Relaxed structures: Hg2SeTe

In Hg2SeTe, every Hg atom was replaced by Zn or Pb. Each began in the structure of Hg2SeTe, and the atoms and the lattice relaxed within its symmetry.

Pb2SeTe (R3m), held on the lattice of Hg2SeTe, relaxed in PBEsol:
{"group": "R3m", "cell": {"a": 4.474, "c": 21.902}, "sites": [["Pb", "3a", 0, 0, 0.5472], ["Pb", "3a", 0, 0, 0.9875], ["Se", "3a", 0, 0, 0.8239], ["Te", "3a", 0, 0, 0.3913]]}
